Relaxed structures: PbIrPAs

Biaxial strain was applied to PbIrPAs in the (0001) plane. Positive strain is tensile. Indices refer to the conventional cell of the ordered crystal (P3m1). The atoms and the rest of the lattice relaxed, so that the only stress is the imposed one.

PbIrPAs (P3m1), unstable to distortion according to a learned potential, relaxed in PBEsol (VASP):
{"group": "P3m1", "cell": {"a": 3.696, "c": 8.058}, "sites": [["As", "1c", "2/3", "1/3", 0.3], ["Ir", "1c", "2/3", "1/3", 0.0035], ["P", "1a", 0, 0, 0.9208], ["Pb", "1a", 0, 0, 0.5257]]}

PbIrPAs (P3m1), -2% biaxial strain in the (0001) plane, relaxed in r2SCAN (VASP):
{"group": "P3m1", "cell": {"a": 3.656, "c": 8.38}, "sites": [["As", "1c", "2/3", "1/3", 0.2972], ["Ir", "1c", "2/3", "1/3", 0.0104], ["P", "1a", 0, 0, 0.9286], ["Pb", "1a", 0, 0, 0.5138]]}

PbIrPAs (P3m1), -2% biaxial strain in the (0001) plane, relaxed in PBEsol (VASP):
{"group": "P3m1", "cell": {"a": 3.622, "c": 8.203}, "sites": [["As", "1c", "2/3", "1/3", 0.2982], ["Ir", "1c", "2/3", "1/3", 0.0066], ["P", "1a", 0, 0, 0.9167], ["Pb", "1a", 0, 0, 0.5285]]}

PbIrPAs (P3m1), -1% biaxial strain in the (0001) plane, relaxed in r2SCAN (VASP):
{"group": "P3m1", "cell": {"a": 3.693, "c": 8.36}, "sites": [["As", "1c", "2/3", "1/3", 0.2972], ["Ir", "1c", "2/3", "1/3", 0.01], ["P", "1a", 0, 0, 0.9317], ["Pb", "1a", 0, 0, 0.5111]]}

PbIrPAs (P3m1), -1% biaxial strain in the (0001) plane, relaxed in PBEsol (VASP):
{"group": "P3m1", "cell": {"a": 3.659, "c": 8.125}, "sites": [["As", "1c", "2/3", "1/3", 0.2993], ["Ir", "1c", "2/3", "1/3", 0.005], ["P", "1a", 0, 0, 0.919], ["Pb", "1a", 0, 0, 0.5267]]}

PbIrPAs (P3m1), +1% biaxial strain in the (0001) plane, relaxed in r2SCAN (VASP):
{"group": "P3m1", "cell": {"a": 3.768, "c": 8.272}, "sites": [["As", "1c", "2/3", "1/3", 0.2977], ["Ir", "1c", "2/3", "1/3", 0.0084], ["P", "1a", 0, 0, 0.9349], ["Pb", "1a", 0, 0, 0.5089]]}

PbIrPAs (P3m1), +1% biaxial strain in the (0001) plane, relaxed in PBEsol (VASP):
{"group": "P3m1", "cell": {"a": 3.733, "c": 7.991}, "sites": [["As", "1c", "2/3", "1/3", 0.3006], ["Ir", "1c", "2/3", "1/3", 0.0019], ["P", "1a", 0, 0, 0.9221], ["Pb", "1a", 0, 0, 0.5254]]}

PbIrPAs (P3m1), +2% biaxial strain in the (0001) plane, relaxed in r2SCAN (VASP):
{"group": "P3m1", "cell": {"a": 3.805, "c": 8.206}, "sites": [["As", "1c", "2/3", "1/3", 0.2983], ["Ir", "1c", "2/3", "1/3", 0.0072], ["P", "1a", 0, 0, 0.9355], ["Pb", "1a", 0, 0, 0.5089]]}

PbIrPAs (P3m1), +2% biaxial strain in the (0001) plane, relaxed in PBEsol (VASP):
{"group": "P3m1", "cell": {"a": 3.77, "c": 7.904}, "sites": [["As", "1c", "2/3", "1/3", 0.3015], ["Ir", "1c", "2/3", "1/3", 0], ["P", "1a", 0, 0, 0.9226], ["Pb", "1a", 0, 0, 0.5259]]}

PbIrPAs (P3m1), +2% biaxial strain in the (0001) plane, other dimensions held, relaxed in r2SCAN (VASP):
{"group": "P3m1", "cell": {"a": 3.805, "c": 8.32}, "sites": [["As", "1c", "2/3", "1/3", 0.2969], ["Ir", "1c", "2/3", "1/3", 0.0096], ["P", "1a", 0, 0, 0.9389], ["Pb", "1a", 0, 0, 0.5047]]}

PbIrPAs (P3m1), +2% biaxial strain in the (0001) plane, other dimensions held, relaxed in PBEsol (VASP):
{"group": "P3m1", "cell": {"a": 3.77, "c": 8.055}, "sites": [["As", "1c", "2/3", "1/3", 0.2992], ["Ir", "1c", "2/3", "1/3", 0.0029], ["P", "1a", 0, 0, 0.9273], ["Pb", "1a", 0, 0, 0.5207]]}
